Relaxed structures: ReSSe

In ReSSe, every Re atom was replaced by Nb, Mo, Ta or W. Each began in the structure of ReSSe, and the atoms and the lattice relaxed within its symmetry.

ReSSe (R3m), unstable to distortion according to a learned potential, relaxed in r2SCAN+D3(BJ) (our DFT code) (doubtful):
{"group": "R3m", "cell": {"a": 3.216, "c": 18.883}, "sites": [["Re", "3a", 0, 0, 0.0046], ["S", "3a", 0, 0, 0.4156], ["Se", "3a", 0, 0, 0.2458]]}

ReSSe (R3m), unstable to distortion according to a learned potential, relaxed in rVV10 (our DFT code):
{"group": "R3m", "cell": {"a": 3.236, "c": 19.372}, "sites": [["Re", "3a", 0, 0, 0.9948], ["S", "3a", 0, 0, 0.5837], ["Se", "3a", 0, 0, 0.7554]]}

ReSSe (R3m), unstable to distortion according to a learned potential, relaxed in optB88-vdW (CP2K):
{"group": "R3m", "cell": {"a": 3.23, "c": 19.299}, "sites": [["Re", "3a", 0, 0, 0.0051], ["S", "3a", 0, 0, 0.4154], ["Se", "3a", 0, 0, 0.2455]]}

NbSSe (R3m), relaxed in r2SCAN+D3(BJ) (our DFT code) (doubtful):
{"group": "R3m", "cell": {"a": 3.395, "c": 18.746}, "sites": [["Nb", "3a", 0, 0, 0.9965], ["S", "3a", 0, 0, 0.5831], ["Se", "3a", 0, 0, 0.7544]]}

NbSSe (R3m), relaxed in rVV10 (our DFT code):
{"group": "R3m", "cell": {"a": 3.439, "c": 18.878}, "sites": [["Nb", "3a", 0, 0, 0.0038], ["S", "3a", 0, 0, 0.4176], ["Se", "3a", 0, 0, 0.2446]]}

NbSSe (R3m), relaxed in optB88-vdW (CP2K):
{"group": "R3m", "cell": {"a": 3.425, "c": 18.975}, "sites": [["Nb", "3a", 0, 0, 0.0038], ["S", "3a", 0, 0, 0.417], ["Se", "3a", 0, 0, 0.2452]]}

MoSSe (R3m), relaxed in rVV10 (our DFT code):
{"group": "R3m", "cell": {"a": 3.288, "c": 19.041}, "sites": [["Mo", "3a", 0, 0, 0.003], ["S", "3a", 0, 0, 0.4171], ["Se", "3a", 0, 0, 0.2459]]}

MoSSe (R3m), relaxed in optB88-vdW (CP2K):
{"group": "R3m", "cell": {"a": 3.273, "c": 19.174}, "sites": [["Mo", "3a", 0, 0, 0.997], ["S", "3a", 0, 0, 0.5837], ["Se", "3a", 0, 0, 0.7533]]}

TaSSe (R3m), relaxed in rVV10 (our DFT code):
{"group": "R3m", "cell": {"a": 3.429, "c": 18.956}, "sites": [["S", "3a", 0, 0, 0.4173], ["Se", "3a", 0, 0, 0.2451], ["Ta", "3a", 0, 0, 0.0036]]}

TaSSe (R3m), relaxed in optB88-vdW (CP2K):
{"group": "R3m", "cell": {"a": 3.405, "c": 19.063}, "sites": [["S", "3a", 0, 0, 0.4162], ["Se", "3a", 0, 0, 0.2461], ["Ta", "3a", 0, 0, 0.0036]]}

WSSe (R3m), relaxed in rVV10 (our DFT code):
{"group": "R3m", "cell": {"a": 3.284, "c": 19.184}, "sites": [["S", "3a", 0, 0, 0.417], ["Se", "3a", 0, 0, 0.2461], ["W", "3a", 0, 0, 0.003]]}

WSSe (R3m), relaxed in optB88-vdW (CP2K):
{"group": "R3m", "cell": {"a": 3.262, "c": 19.319}, "sites": [["S", "3a", 0, 0, 0.4158], ["Se", "3a", 0, 0, 0.2472], ["W", "3a", 0, 0, 0.003]]}

WSSe (R3m), held on the lattice of ReSSe, relaxed in r2SCAN+D3(BJ) (our DFT code) (doubtful):
{"group": "R3m", "cell": {"a": 3.207, "c": 18.957}, "sites": [["S", "3a", 0, 0, 0.417], ["Se", "3a", 0, 0, 0.2462], ["W", "3a", 0, 0, 0.0028]]}

WSSe (R3m), held on the lattice of ReSSe, relaxed in rVV10 (our DFT code):
{"group": "R3m", "cell": {"a": 3.236, "c": 19.373}, "sites": [["S", "3a", 0, 0, 0.4171], ["Se", "3a", 0, 0, 0.246], ["W", "3a", 0, 0, 0.0029]]}

WSSe (R3m), held on the lattice of ReSSe, relaxed in optB88-vdW (CP2K):
{"group": "R3m", "cell": {"a": 3.233, "c": 19.274}, "sites": [["S", "3a", 0, 0, 0.4165], ["Se", "3a", 0, 0, 0.2465], ["W", "3a", 0, 0, 0.003]]}
